Relaxed structures from a DFT study of interstitial C in YOF (R-3m)

They can include metastable forms and reference structures, such as a clean host or a free molecule. Learned potentials proposed many of the starting structures, and made any amorphous part.

A periodic cell (CF22O22Y22, charge +2), relaxed in r2SCAN:
67
Lattice="7.5924 -6.5752 0 -7.5924 -2.1917 6.2998 -1.8981 -7.6711 -6.2998" pbc="T T T"
F -0.033 -8.748 -5.628
Y 1.95 -9.861 -4.581
Y 3.78 -13.157 -4.471
Y -1.877 -9.862 -4.544
O 3.886 -10.993 -4.051
O 0.015 -10.922 -4.027
O 1.922 -7.685 -4.02
O -1.898 -7.657 -3.936
C 4.693 -8.993 -2.932
O 5.633 -9.766 -2.351
O 0.003 -13.132 -2.339
O -5.714 -9.871 -2.28
O -1.918 -9.859 -2.279
O 1.864 -9.895 -2.286
O 0.058 -6.591 -2.284
O -3.844 -6.545 -2.231
Y -3.83 -10.937 -1.763
Y -0.018 -10.939 -1.785
Y 1.997 -7.696 -1.766
Y 3.677 -10.966 -1.683
Y -5.736 -7.683 -1.729
Y -1.892 -7.674 -1.716
Y 0.066 -4.44 -1.721
Y 5.717 -7.371 -1.405
F -1.872 -12.126 -0.806
F -7.64 -8.793 -0.787
F -5.748 -12.04 -0.699
F -3.815 -8.733 -0.665
F 0.022 -8.743 -0.697
F -1.879 -5.478 -0.703
F 1.913 -5.457 -0.707
F -0.092 -2.145 -0.713
F 1.793 -12.022 -0.628
F 3.856 -8.684 -0.537
F -1.841 -14.385 0.594
F -3.755 -11.022 0.566
F -3.824 -4.382 0.649
F 0.014 -4.336 0.642
F -0.173 -10.87 0.747
F -5.752 -7.687 0.689
F 1.907 -7.656 0.673
F 3.806 -4.361 0.706
F -1.9 -7.91 0.849
F 5.745 -7.586 0.787
Y -1.834 -12.331 1.377
Y 0.126 -8.688 1.639
Y -3.9 -8.7 1.709
Y -5.731 -5.459 1.734
Y -1.913 -5.444 1.706
Y 1.932 -5.43 1.697
Y -7.59 -8.832 1.753
Y 3.798 -8.764 1.772
O -3.845 -6.532 2.245
O 0.018 -6.536 2.203
O 1.893 -9.848 2.283
O -7.64 -6.613 2.283
O 3.791 -6.577 2.301
O -1.9 -3.278 2.254
O -2.302 -10.339 2.533
O -0.13 -8.758 3.89
O -3.73 -8.647 4.02
O -5.742 -5.466 3.996
O -1.905 -5.463 3.956
Y 0.013 -6.556 4.434
Y -3.812 -6.489 4.55
Y -5.729 -3.281 4.559
F -1.891 -7.528 5.687

A periodic cell (CF22O22Y22, charge +4), relaxed in r2SCAN:
67
Lattice="7.5924 -6.5752 0 -7.5924 -2.1917 6.2998 -1.8981 -7.6711 -6.2998" pbc="T T T"
F -0.025 -8.673 -5.642
F 2.236 -11.816 -5.284
Y 1.78 -9.713 -4.674
Y -1.928 -9.837 -4.591
Y 3.776 -13.249 -4.509
O -0.021 -10.879 -4.115
O -1.903 -7.629 -3.967
O 1.849 -7.62 -4.022
O 4.445 -10.561 -3.557
C 5.177 -9.694 -2.929
O 0 -13.109 -2.381
O 1.984 -9.918 -2.409
O -5.769 -9.852 -2.301
O -1.93 -9.821 -2.328
O -3.909 -6.513 -2.312
O 0.035 -6.508 -2.281
Y -0.002 -10.881 -1.905
Y -3.864 -10.904 -1.814
Y -5.794 -7.694 -1.756
Y 1.947 -7.662 -1.776
O 5.565 -9.932 -1.732
Y -1.903 -7.684 -1.734
Y 0.125 -4.431 -1.657
Y 5.68 -7.449 -1.475
Y 3.547 -11.132 -1.412
F -1.89 -12.05 -1.071
F -7.731 -8.725 -0.752
F 0.064 -8.709 -0.814
F -5.741 -12.048 -0.711
F -3.868 -8.716 -0.713
F 3.734 -8.692 -0.662
F 2.064 -5.406 -0.664
F -0.022 -2.092 -0.715
F 1.697 -12.036 -0.59
F -2.028 -5.716 -0.548
F -2.043 -14.262 0.6
F -3.702 -11.02 0.645
F -0.128 -10.763 0.607
F 1.903 -7.615 0.644
F -0.032 -4.346 0.616
F -5.806 -7.649 0.693
F 5.699 -7.624 0.758
F -3.865 -4.358 0.773
F -1.904 -8.217 0.878
Y -1.703 -12.17 1.034
Y -3.962 -8.676 1.65
Y 0.159 -8.645 1.608
Y 3.76 -8.75 1.74
Y -7.651 -8.736 1.749
Y -1.912 -5.418 1.729
Y 1.935 -5.421 1.694
Y -5.749 -5.45 1.788
O -3.843 -6.551 2.224
O 0.008 -6.511 2.175
O 1.863 -9.848 2.282
O 3.777 -6.582 2.258
O -7.747 -6.475 2.286
O -1.927 -3.255 2.258
O -2.07 -10.781 2.794
O -0.165 -8.752 3.844
O -3.71 -8.756 3.883
O -5.723 -5.478 4
O -1.927 -5.466 3.956
Y -0.02 -6.574 4.384
Y -3.776 -6.528 4.482
Y -5.763 -3.258 4.543
F -2.003 -7.602 5.662

A periodic cell (CF22O22Y22), relaxed in r2SCAN:
67
Lattice="7.5924 -6.5752 0 -7.5924 -2.1917 6.2998 -1.8981 -7.6711 -6.2998" pbc="T T T"
F -0.053 -8.78 -5.643
F 2.023 -11.985 -5.516
Y -1.925 -9.848 -4.59
Y 3.821 -13.153 -4.524
Y 1.882 -9.823 -4.528
O -0.029 -10.947 -4.052
O 1.858 -7.676 -4.028
O -1.883 -7.643 -3.995
O 3.914 -10.85 -3.873
C 4.268 -9.569 -3.136
O 5.569 -9.913 -2.421
O -0.005 -13.155 -2.303
O -5.719 -9.854 -2.273
O -1.934 -9.843 -2.323
O -3.814 -6.59 -2.28
O 0.038 -6.568 -2.274
O 1.735 -9.917 -2.249
Y -0.072 -10.967 -1.766
Y -3.831 -10.941 -1.759
Y 1.951 -7.747 -1.764
Y 5.659 -7.633 -1.808
Y 0.002 -4.411 -1.753
Y -5.708 -7.676 -1.716
Y -1.891 -7.656 -1.72
Y 3.663 -11.006 -1.537
F -0.124 -2.234 -0.772
F -5.735 -12.061 -0.679
F -1.908 -12.039 -0.744
F -3.789 -8.761 -0.684
F -7.603 -8.746 -0.661
F -0.043 -8.736 -0.674
F -1.908 -5.431 -0.698
F 1.939 -5.409 -0.655
F 1.844 -12.109 -0.638
F 3.82 -8.767 -0.56
F -3.81 -10.965 0.575
F 0.056 -10.92 0.635
F -1.936 -14.218 0.668
F -5.673 -7.695 0.703
F -1.915 -7.593 0.657
F 1.912 -7.63 0.655
F 5.723 -7.605 0.709
F -0.015 -4.374 0.667
F -3.821 -4.413 0.751
Y -1.795 -11.943 1.545
Y -3.774 -8.828 1.741
Y -7.594 -8.747 1.735
Y 0.061 -8.703 1.704
Y -1.899 -5.484 1.742
Y 1.906 -5.458 1.725
Y 3.795 -8.736 1.754
Y -5.682 -5.497 1.765
O -1.772 -9.722 2.223
O 1.909 -9.851 2.296
O -7.579 -6.57 2.28
O -3.796 -6.593 2.315
O 3.803 -6.559 2.297
O 0.011 -6.541 2.287
O -1.919 -3.272 2.268
O -3.809 -8.744 4.01
O 0.009 -8.744 4.022
O -5.715 -5.475 4.015
O -1.903 -5.464 4.005
Y -3.798 -6.56 4.569
Y -0.007 -6.579 4.556
Y -5.718 -3.284 4.567
F -1.921 -7.674 5.587

A periodic cell (CF22O22Y22, charge +3, atomic moments summing to 0.7 μB), relaxed in r2SCAN:
67
Lattice="7.5924 -6.5752 0 -7.5924 -2.1917 6.2998 -1.8981 -7.6711 -6.2998" pbc="T T T"
F -0.002 -8.712 -5.62
F 2.165 -11.896 -5.404
Y -1.901 -9.858 -4.582
Y 1.86 -9.769 -4.617
Y 3.794 -13.231 -4.535
O 0.004 -10.908 -4.082
O -1.898 -7.652 -3.976
O 1.876 -7.663 -3.999
O 4.137 -10.433 -3.774
C 4.734 -9.429 -3.024
O 0.013 -13.129 -2.351
O 1.905 -9.899 -2.313
O -5.738 -9.849 -2.272
O -1.915 -9.84 -2.316
O -3.869 -6.466 -2.341
O 0.032 -6.52 -2.293
O 5.583 -9.91 -2.066
Y -0.009 -10.911 -1.854
Y -3.839 -10.921 -1.794
Y -5.745 -7.676 -1.744
Y -1.9 -7.67 -1.744
Y 1.937 -7.662 -1.746
Y 0.055 -4.408 -1.703
Y 3.61 -11.051 -1.466
Y 5.669 -7.517 -1.528
F -1.862 -12.083 -0.937
F 0.025 -8.684 -0.755
F -5.768 -12.066 -0.71
F -7.708 -8.752 -0.741
F -3.806 -8.653 -0.722
F -0.036 -2.125 -0.705
F 1.772 -12.055 -0.588
F 3.762 -8.723 -0.579
F -1.968 -5.649 -0.575
F 1.999 -5.41 -0.644
F -3.776 -10.964 0.513
F -2.014 -14.27 0.638
F -0.097 -10.779 0.637
F -0.02 -4.351 0.622
F -5.744 -7.708 0.697
F 1.91 -7.632 0.675
F 5.715 -7.619 0.737
F -3.832 -4.388 0.746
F -1.885 -8.097 0.918
Y -1.682 -12.177 1.188
Y 0.161 -8.666 1.633
Y -7.609 -8.774 1.744
Y -3.899 -8.746 1.708
Y -1.895 -5.453 1.742
Y 1.942 -5.428 1.704
Y 3.79 -8.763 1.766
Y -5.697 -5.481 1.781
O -7.655 -6.533 2.247
O 0.033 -6.523 2.207
O 1.904 -9.862 2.289
O -3.817 -6.572 2.256
O 3.803 -6.587 2.274
O -1.909 -3.275 2.25
O -2.328 -10.545 2.597
O -0.145 -8.785 3.855
O -3.765 -8.723 3.982
O -5.732 -5.488 4.003
O -1.909 -5.47 3.981
Y -0.013 -6.593 4.426
Y -3.787 -6.534 4.532
Y -5.743 -3.282 4.554
F -1.931 -7.639 5.63

A periodic cell (CF22O22Y22, charge +2), relaxed in r2SCAN:
67
Lattice="7.5924 -6.5752 0 -7.5924 -2.1917 6.2998 -1.8981 -7.6711 -6.2998" pbc="T T T"
F 0.133 -8.716 -5.488
Y 3.757 -13.14 -4.586
Y -1.875 -9.867 -4.574
Y 1.898 -9.932 -4.545
O -1.914 -7.643 -4.07
O 0.013 -10.992 -4.005
O 3.778 -10.918 -3.997
C 2.632 -7.248 -2.894
O -0.026 -13.19 -2.278
O -5.676 -9.87 -2.259
O -1.896 -9.862 -2.341
O 1.798 -9.826 -2.26
O 5.704 -9.848 -2.274
O 0.006 -6.692 -2.274
O -3.822 -6.531 -2.33
Y -5.718 -7.656 -1.753
Y -1.951 -7.65 -1.848
Y -3.77 -10.97 -1.746
Y -0.053 -11.028 -1.731
Y 3.772 -10.937 -1.725
Y 5.745 -7.741 -1.677
Y 0.003 -4.441 -1.73
Y 1.5 -7.917 -1.13
F -3.753 -8.719 -0.824
F -5.703 -12.079 -0.672
F -1.889 -12.061 -0.677
F 1.889 -12.037 -0.701
F 3.714 -8.592 -0.67
F -1.918 -5.44 -0.743
F 0.046 -2.213 -0.655
F -7.597 -8.777 -0.645
F 1.997 -5.664 -0.638
F -0.268 -9 -0.503
F -3.754 -10.905 0.622
F -5.645 -7.656 0.635
F -1.775 -7.53 0.578
F -3.807 -4.305 0.647
F -1.956 -14.256 0.665
F 5.714 -7.693 0.678
F 0.049 -4.437 0.655
F 3.8 -4.35 0.693
F 0.026 -11.045 0.784
F 1.862 -7.744 1
Y -3.517 -8.586 1.364
Y -1.906 -12.038 1.74
Y -7.653 -8.727 1.7
Y -5.692 -5.501 1.733
Y -1.854 -5.433 1.721
Y 3.841 -8.789 1.8
Y 1.892 -5.487 1.777
Y 0.015 -8.834 1.912
O -5.349 -9.664 2.17
O -3.734 -6.532 2.236
O -1.896 -9.83 2.3
O -7.617 -6.634 2.316
O -0.029 -6.599 2.342
O 3.806 -6.573 2.287
O -1.86 -3.286 2.281
O 1.923 -9.924 2.376
O -3.861 -8.761 3.604
O -5.696 -5.547 4.032
O -1.909 -5.467 4.025
O 0.005 -8.81 4.11
Y -3.794 -6.506 4.55
Y -0.024 -6.584 4.586
Y -5.654 -3.314 4.613
F -2.069 -7.76 5.511

A periodic cell (CF22O22Y22, charge +1, atomic moments summing to 0.8 μB), relaxed in r2SCAN:
67
Lattice="7.5924 -6.5752 0 -7.5924 -2.1917 6.2998 -1.8981 -7.6711 -6.2998" pbc="T T T"
F -0.043 -8.745 -5.644
Y -1.918 -9.87 -4.599
Y 1.853 -9.85 -4.565
Y 3.795 -13.193 -4.538
O -0.029 -10.969 -4.059
O 3.752 -10.97 -4.036
O -1.911 -7.68 -4.005
O 1.873 -7.658 -4.023
O -0.006 -13.162 -2.333
O -5.73 -9.872 -2.322
O -1.955 -9.881 -2.334
O 5.668 -9.892 -2.321
O 1.841 -9.838 -2.296
O -3.823 -6.581 -2.291
O -0.019 -6.576 -2.326
Y -3.864 -11.024 -1.772
Y -0.076 -10.953 -1.814
Y 3.766 -10.953 -1.777
Y -5.701 -7.702 -1.785
Y 5.703 -7.724 -1.755
Y -0.054 -4.435 -1.776
Y -1.94 -7.69 -1.747
Y 1.87 -7.667 -1.737
F 1.816 -12.04 -0.798
F 0.117 -2.289 -0.835
F -1.939 -12.067 -0.708
F -7.571 -8.779 -0.707
F -3.827 -8.804 -0.705
F 3.773 -8.778 -0.708
F -0.103 -8.71 -0.681
F -1.883 -5.49 -0.726
F 1.886 -5.404 -0.714
F -5.734 -12.108 -0.615
F -0.122 -10.921 0.575
F 5.739 -7.76 0.628
F 1.866 -7.635 0.619
F -3.843 -4.442 0.564
F -1.899 -14.259 0.678
F -3.842 -10.947 0.684
F -5.682 -7.623 0.653
F -0.05 -4.39 0.66
F 3.802 -4.438 0.749
F -2.085 -7.586 0.768
Y -5.922 -5.382 1.428
Y -1.974 -12.065 1.694
Y -7.62 -8.771 1.711
Y -3.851 -8.808 1.73
Y 3.747 -8.849 1.708
Y -0.098 -8.714 1.703
Y 1.875 -5.511 1.716
Y -1.906 -5.435 1.75
O 1.737 -9.806 2.19
O -1.952 -9.875 2.269
O -0.024 -6.56 2.257
O 3.795 -6.639 2.25
O -7.631 -6.539 2.25
O -1.909 -3.301 2.271
O -3.975 -6.457 2.424
C -4.325 -5.254 3.116
O -5.53 -5.537 3.828
O -3.78 -8.774 4.011
O -0.024 -8.769 4
O -1.829 -5.583 4.045
Y -5.695 -3.256 4.496
Y 0.042 -6.596 4.563
Y -3.64 -6.705 4.817
F -1.858 -7.75 5.689

A periodic cell (CF22O22Y22, charge +2), relaxed in r2SCAN:
67
Lattice="7.5924 -6.5752 0 -7.5924 -2.1917 6.2998 -1.8981 -7.6711 -6.2998" pbc="T T T"
F -0.044 -8.729 -5.657
Y -1.919 -9.863 -4.602
Y 1.845 -9.852 -4.568
Y 3.809 -13.2 -4.509
O -0.036 -10.968 -4.074
O 3.743 -10.973 -4.03
O -1.898 -7.682 -3.997
O 1.873 -7.657 -4.022
O -0.015 -13.165 -2.341
O -1.969 -9.881 -2.34
O 5.656 -9.91 -2.314
O 1.826 -9.83 -2.3
O -3.818 -6.585 -2.275
O -0.024 -6.576 -2.318
Y -3.873 -11.027 -1.775
Y -0.094 -10.948 -1.842
Y 3.747 -10.95 -1.778
Y -5.699 -7.705 -1.792
Y 5.719 -7.743 -1.762
Y -1.943 -7.702 -1.739
Y 1.863 -7.672 -1.739
Y -0.091 -4.455 -1.747
F 0.144 -2.304 -0.879
F 1.79 -12.039 -0.839
F -1.978 -12.086 -0.737
F -3.834 -8.822 -0.7
F 3.768 -8.763 -0.722
F -7.561 -8.748 -0.692
F -0.107 -8.702 -0.672
F -1.888 -5.496 -0.704
F 1.9 -5.364 -0.734
F -5.734 -12.136 -0.62
F -0.174 -10.927 0.533
F 5.746 -7.785 0.621
F 1.863 -7.634 0.628
F -3.877 -4.449 0.563
F -0.044 -4.388 0.646
F -1.877 -14.243 0.703
F -3.844 -10.958 0.69
F -5.636 -7.581 0.677
F -2.107 -7.587 0.799
F 3.813 -4.461 0.786
Y -6.007 -5.371 1.336
Y -1.99 -12.077 1.702
Y -3.843 -8.855 1.703
Y 3.753 -8.85 1.7
Y -7.615 -8.769 1.724
Y -0.097 -8.711 1.707
Y 1.878 -5.515 1.725
Y -1.87 -5.424 1.715
O 1.734 -9.869 2.185
O -1.942 -9.892 2.271
O -0.029 -6.551 2.261
O 3.803 -6.65 2.254
O -7.597 -6.504 2.282
O -1.905 -3.307 2.268
O -3.976 -6.346 2.428
C -4.295 -5.234 3.1
O -5.395 -5.476 3.821
O -0.015 -8.753 3.997
O -3.76 -8.75 3.992
O -1.905 -5.62 4.039
O -3.839 -2.204 3.973
Y -5.704 -3.204 4.533
Y 0.031 -6.58 4.562
Y -3.597 -6.786 4.908
F -1.819 -7.777 5.725

A periodic cell (CF44O44Y44, charge +2), relaxed in r2SCAN:
133
Lattice="-1.8981 -1.0959 12.5995 -11.3886 2.1917 -6.2998 3.7962 -10.9587 -6.2998" pbc="T T T"
O -7.585 -8.767 -10.295
O -5.69 -7.668 -8.597
O -7.606 -4.403 -8.577
Y -7.614 -8.807 -8.028
Y -3.797 -8.784 -8.034
Y -5.771 -5.539 -8.019
F -1.895 -9.851 -7.008
F -7.575 -6.59 -7.004
F -3.758 -6.452 -7.019
F -9.481 -3.282 -6.984
F -3.789 -8.713 -5.654
F -7.508 -2.219 -5.681
F -7.603 -8.772 -5.629
F -0.003 -8.821 -5.575
F -9.491 -5.505 -5.627
F -5.696 -5.491 -5.636
F -9.484 1.125 -5.606
F -1.845 -5.552 -5.489
Y -5.715 -9.862 -4.586
Y -1.887 -9.877 -4.559
Y -7.609 -6.592 -4.58
Y -9.479 -3.286 -4.612
Y -5.669 -3.288 -4.591
Y -7.586 -0.011 -4.582
Y 1.883 -9.898 -4.547
Y -3.809 -6.593 -4.529
Y 0.025 -6.617 -4.464
O -7.588 -4.383 -4.069
O -5.702 -7.677 -4.022
O -1.904 -7.693 -3.969
O 1.898 -7.704 -3.972
O -3.778 -4.387 -4.036
O -9.468 -1.101 -4.042
O -5.689 -1.095 -4.02
O -5.705 -9.861 -2.306
O -1.904 -9.873 -2.284
O 1.882 -9.875 -2.261
O -7.609 -6.58 -2.325
O -3.81 -6.574 -2.279
O -9.487 -3.28 -2.336
O -5.689 -3.285 -2.335
O -1.885 -3.293 -2.275
O -11.401 -0.027 -2.297
O -7.592 0.017 -2.309
O -3.779 -0.03 -2.286
O 0.002 -6.592 -2.243
Y -5.71 -7.694 -1.776
Y -7.618 -4.363 -1.844
Y -3.778 -4.368 -1.77
Y -9.493 -1.096 -1.756
Y -9.485 -7.683 -1.739
Y -1.918 -7.679 -1.715
Y 1.886 -7.691 -1.697
Y 0.016 -4.382 -1.724
Y -5.696 -1.104 -1.742
Y -1.879 -1.109 -1.713
F -5.77 -5.459 -0.82
F -3.808 -8.78 -0.674
F -7.555 -8.73 -0.657
F -9.504 -5.509 -0.713
F -1.88 -5.488 -0.665
F -7.594 -2.175 -0.723
F -3.804 -2.212 -0.676
F 0.017 -2.195 -0.677
F -9.485 1.103 -0.706
F -0.078 -8.75 -0.629
F -3.856 -4.451 0.597
F -7.733 -4.341 0.56
F -0.002 -10.976 0.686
F -9.474 -7.662 0.717
F -5.611 -7.572 0.704
F 0.002 -4.379 0.69
F -9.51 -1.087 0.661
F -5.704 -1.093 0.68
F -1.903 -1.123 0.702
F -2.067 -7.59 0.825
Y -5.977 -5.362 1.354
Y -3.8 -8.86 1.726
Y -7.603 -8.773 1.734
Y -0.001 -8.784 1.742
Y -9.56 -5.479 1.744
Y -1.82 -5.422 1.73
Y -11.398 -2.193 1.73
Y -3.815 -2.249 1.737
Y 0.014 -2.182 1.73
Y -7.649 -2.126 1.707
O -5.826 -3.306 2.222
O -1.909 -9.893 2.29
O 1.885 -9.876 2.282
O -5.688 -9.846 2.29
O 0.018 -6.572 2.266
O -7.571 -6.499 2.305
O -9.492 -3.29 2.293
O -1.873 -3.297 2.292
O -11.392 -0.005 2.285
O -7.611 0.032 2.274
O -3.802 -0.049 2.304
O -3.942 -6.346 2.451
C -4.261 -5.233 3.123
O -5.363 -5.474 3.84
O -0.004 -8.79 3.996
O -3.737 -8.734 4.006
O -11.374 -2.193 4.01
O -7.591 -2.162 4.005
O -3.811 -2.194 4.012
O -1.861 -5.613 4.064
Y -9.488 -3.28 4.548
Y -1.852 -9.937 4.573
Y 0.073 -6.602 4.564
Y -1.926 -3.34 4.561
Y -5.687 -3.183 4.555
Y -11.385 -0.006 4.563
Y -7.607 0.019 4.555
Y -3.801 -0.003 4.576
Y -3.559 -6.777 4.937
F -7.416 -4.483 5.455
F 0.016 -10.973 5.634
F 0.005 -4.41 5.598
F -9.49 -1.088 5.615
F -5.705 -1.094 5.612
F -1.905 -1.139 5.605
F -1.79 -7.786 5.734
F -3.806 -4.476 5.693
F 0.01 -6.586 7.009
F -5.696 -3.273 6.957
F -1.898 -3.313 6.979
F -7.594 0.012 6.994
Y -5.679 -1.122 8.036
Y -1.898 -1.107 8.031
Y -3.773 -4.371 8.063
O -1.885 -5.496 8.613
O -3.787 -2.203 8.603
O -1.885 -1.1 10.319

A periodic cell (CF44O44Y44, charge +4), relaxed in r2SCAN:
133
Lattice="-1.8981 -1.0959 12.5995 -11.3886 2.1917 -6.2998 3.7962 -10.9587 -6.2998" pbc="T T T"
O -7.587 -8.767 -10.322
O -5.681 -7.682 -8.628
O -7.578 -4.384 -8.589
Y -7.542 -8.766 -8.053
Y -3.8 -8.797 -8.08
Y -5.674 -5.492 -8.069
F -1.842 -9.907 -7.028
F -3.851 -6.652 -7
F -9.463 -3.27 -6.976
F -7.414 -6.491 -6.871
F -2.077 -5.514 -5.667
F -7.553 -8.758 -5.628
F -3.737 -8.841 -5.627
F 0.002 -8.764 -5.603
F -9.469 -5.464 -5.636
F -7.569 -2.176 -5.61
F -9.487 1.095 -5.639
F -5.285 -5.279 -5.267
Y -1.86 -9.911 -4.554
Y -3.788 -6.824 -4.618
Y -7.561 -6.535 -4.552
Y -9.506 -3.287 -4.558
Y -5.799 -3.198 -4.585
Y -7.631 0.011 -4.583
Y 1.931 -9.824 -4.494
Y 0.031 -6.641 -4.541
O -5.695 -7.742 -4.049
O -1.868 -7.699 -3.986
O 1.902 -7.652 -3.986
O -7.597 -4.349 -4.024
O -9.488 -1.106 -4.028
O -5.693 -1.089 -3.992
O -3.196 -3.844 -3.571
C -2.446 -2.976 -2.97
O -3.854 -6.526 -2.373
O -5.706 -9.897 -2.304
O -1.886 -9.877 -2.289
O -7.571 -6.555 -2.3
O -5.632 -3.376 -2.329
O -9.509 -3.279 -2.273
O -11.344 0.013 -2.323
O -7.579 -0.026 -2.305
O -3.679 0.003 -2.341
O 1.959 -9.822 -2.247
O 0.031 -6.604 -2.248
Y -5.734 -7.738 -1.759
O -2.011 -3.226 -1.799
Y -1.891 -7.705 -1.726
Y 1.955 -7.674 -1.69
Y -9.478 -7.614 -1.747
Y 0.107 -4.471 -1.672
Y -7.63 -4.37 -1.731
Y -9.473 -1.096 -1.742
Y -5.68 -1.098 -1.718
Y -3.991 -4.561 -1.432
Y -1.857 -0.844 -1.43
F -7.656 -8.805 -0.765
F -3.794 -8.739 -0.735
F -9.505 -5.475 -0.696
F -1.936 -5.51 -0.717
F -7.527 -2.205 -0.722
F 0.009 -2.149 -0.705
F -9.467 1.086 -0.685
F -0.001 -8.917 -0.593
F -5.771 -5.543 -0.615
F -3.857 -2.134 -0.629
F -5.74 -7.718 0.642
F -0.005 -4.399 0.64
F -9.468 -7.65 0.687
F -1.882 -7.663 0.665
F -7.613 -4.377 0.679
F -9.478 -1.143 0.658
F -5.698 -1.082 0.717
F -3.819 -4.393 0.755
F -1.897 -1.056 0.754
Y -7.598 -8.773 1.711
Y -3.826 -8.78 1.67
Y 0.003 -8.747 1.742
Y -9.486 -5.481 1.734
Y -1.873 -5.509 1.725
Y -11.337 -2.221 1.738
Y -7.586 -2.201 1.716
Y 0.038 -2.184 1.72
Y -9.456 1.028 1.712
Y -5.743 -5.499 1.765
Y -3.807 -2.179 1.761
O -1.916 -9.872 2.234
O -3.818 -6.6 2.23
O -1.877 -3.28 2.238
O -5.699 -9.882 2.262
O 1.944 -9.81 2.26
O -7.605 -6.581 2.296
O 0.018 -6.588 2.285
O -9.491 -3.288 2.292
O -5.701 -3.296 2.277
O -11.367 -0.035 2.276
O -7.583 -0.018 2.291
O -3.757 0.013 2.325
O -3.799 -8.802 3.954
O -0.02 -8.769 4.003
O -5.701 -5.501 4.005
O -1.877 -5.509 3.958
O -11.411 -2.236 3.993
O -7.593 -2.199 3.998
O -3.787 -2.182 4
Y -3.806 -6.654 4.428
Y -1.833 -3.251 4.433
Y -1.916 -9.839 4.548
Y -5.722 -3.273 4.504
Y -7.592 -0.013 4.544
Y -0.012 -6.576 4.572
Y -9.466 -3.297 4.558
Y -11.389 -0.025 4.552
Y -3.768 -0.014 4.558
F -3.735 -4.425 5.274
F -1.963 -7.645 5.644
F -7.588 -4.399 5.644
F -0.087 -4.36 5.649
F -9.513 -1.115 5.586
F -5.685 -1.104 5.631
F -1.857 -1.042 5.579
F 0.025 -10.863 5.692
F -5.55 -3.384 6.928
F -1.995 -3.121 6.945
F -0.044 -6.567 7.013
F -7.611 -0.022 6.958
F -3.763 -0.436 7.272
Y -3.549 -4.543 7.359
Y -5.813 -1.036 7.997
Y -1.698 -0.978 7.976
O -2.017 -5.446 8.586
O -3.979 -2.989 9.027
O -1.993 -1.085 10.206

A periodic cell (CF44O44Y44), relaxed in r2SCAN:
133
Lattice="-1.8981 -1.0959 12.5995 -11.3886 2.1917 -6.2998 3.7962 -10.9587 -6.2998" pbc="T T T"
O -7.585 -8.772 -10.313
O -5.679 -7.68 -8.586
O -7.591 -4.391 -8.588
Y -7.574 -8.768 -8.046
Y -3.784 -8.797 -8.035
Y -5.685 -5.485 -8.015
F -1.89 -9.883 -6.985
F -3.791 -6.594 -6.977
F -7.541 -6.548 -6.959
F -9.504 -3.285 -7.007
F -3.781 -8.76 -5.602
F 0.005 -8.766 -5.621
F -7.547 -8.748 -5.634
F -9.491 -5.484 -5.636
F -1.912 -5.464 -5.632
F -7.589 -2.208 -5.611
F -9.533 1.063 -5.649
F -5.578 -5.424 -5.525
Y -5.675 -9.867 -4.564
Y -1.889 -9.87 -4.572
Y 1.907 -9.866 -4.572
Y -7.572 -6.565 -4.561
Y 0.006 -6.573 -4.581
Y -9.498 -3.297 -4.58
Y -7.594 -0.015 -4.567
Y -3.769 -6.593 -4.528
Y -5.703 -3.258 -4.511
O -5.674 -7.675 -4.007
O -1.892 -7.669 -4.009
O 1.893 -7.669 -4.015
O -7.611 -4.394 -4.03
O -9.494 -1.104 -4.021
O -5.711 -1.108 -4.017
O -3.666 -4.313 -3.882
C -3.313 -3.025 -3.147
O -2.012 -3.367 -2.422
O -5.693 -9.878 -2.288
O -1.894 -9.858 -2.297
O 1.922 -9.85 -2.291
O -7.594 -6.599 -2.291
O -3.814 -6.611 -2.271
O -0.001 -6.572 -2.306
O -9.515 -3.299 -2.306
O -11.369 0.003 -2.315
O -7.57 -0.03 -2.29
O -3.788 0.007 -2.292
O -5.856 -3.362 -2.234
Y 0.003 -4.41 -1.777
Y -5.651 -1.172 -1.752
Y -1.924 -1.075 -1.804
Y -9.495 -7.683 -1.737
Y -5.707 -7.705 -1.727
Y -1.899 -7.676 -1.731
Y 1.903 -7.671 -1.738
Y -7.67 -4.417 -1.719
Y -9.475 -1.108 -1.746
Y -3.932 -4.447 -1.533
F -0.104 -2.253 -0.777
F -7.587 -8.78 -0.674
F -3.796 -8.791 -0.678
F 0 -8.747 -0.706
F -9.522 -5.505 -0.676
F -1.905 -5.468 -0.677
F -7.629 -2.199 -0.658
F -9.471 1.081 -0.691
F -5.76 -5.538 -0.622
F -3.781 -2.21 -0.575
F 0.021 -10.921 0.647
F -9.49 -7.679 0.687
F -5.694 -7.703 0.705
F -1.903 -7.68 0.679
F -7.617 -4.402 0.705
F 0.004 -4.391 0.666
F -9.491 -1.094 0.689
F -5.699 -1.101 0.692
F -1.879 -1.08 0.678
F -3.82 -4.416 0.764
Y -7.591 -8.779 1.738
Y -3.792 -8.804 1.73
Y -0.002 -8.784 1.725
Y -9.493 -5.488 1.745
Y -1.892 -5.499 1.737
Y -11.358 -2.192 1.726
Y -7.592 -2.196 1.728
Y -0.003 -2.197 1.71
Y -5.712 -5.506 1.769
Y -3.792 -2.178 1.755
O -5.706 -9.89 2.286
O -1.893 -9.895 2.277
O 1.918 -9.837 2.284
O -7.6 -6.593 2.313
O -3.797 -6.604 2.295
O -0.005 -6.59 2.277
O -9.489 -3.295 2.296
O -5.699 -3.295 2.284
O -1.891 -3.293 2.273
O -11.363 0 2.291
O -7.583 -0.003 2.292
O -3.786 0.008 2.291
O -3.797 -8.788 4.003
O -0.007 -8.775 3.999
O -5.693 -5.49 4.022
O -1.893 -5.488 3.994
O -11.393 -2.203 4.007
O -7.594 -2.195 4.008
O -3.784 -2.181 4.013
Y -5.701 -3.281 4.541
Y -1.868 -3.279 4.525
Y -1.9 -9.873 4.553
Y -3.795 -6.6 4.551
Y -0.011 -6.584 4.556
Y -9.487 -3.294 4.57
Y -11.394 -0.012 4.556
Y -7.585 -0.008 4.57
Y -3.785 0.011 4.568
F -3.759 -4.377 5.531
F -0.002 -10.971 5.599
F -1.907 -7.672 5.61
F -7.611 -4.398 5.618
F 0.016 -4.393 5.595
F -9.495 -1.108 5.613
F -5.682 -1.087 5.604
F -1.869 -1.076 5.589
F -5.688 -3.306 6.873
F -1.816 -3.25 6.92
F 0.007 -6.579 6.974
F -7.589 -0.031 6.984
Y -3.676 -4.289 7.827
Y -5.659 -1.169 8.041
Y -1.826 -1.04 8.009
O -3.654 -2.08 8.521
O -1.862 -5.477 8.562
O -1.88 -1.088 10.317
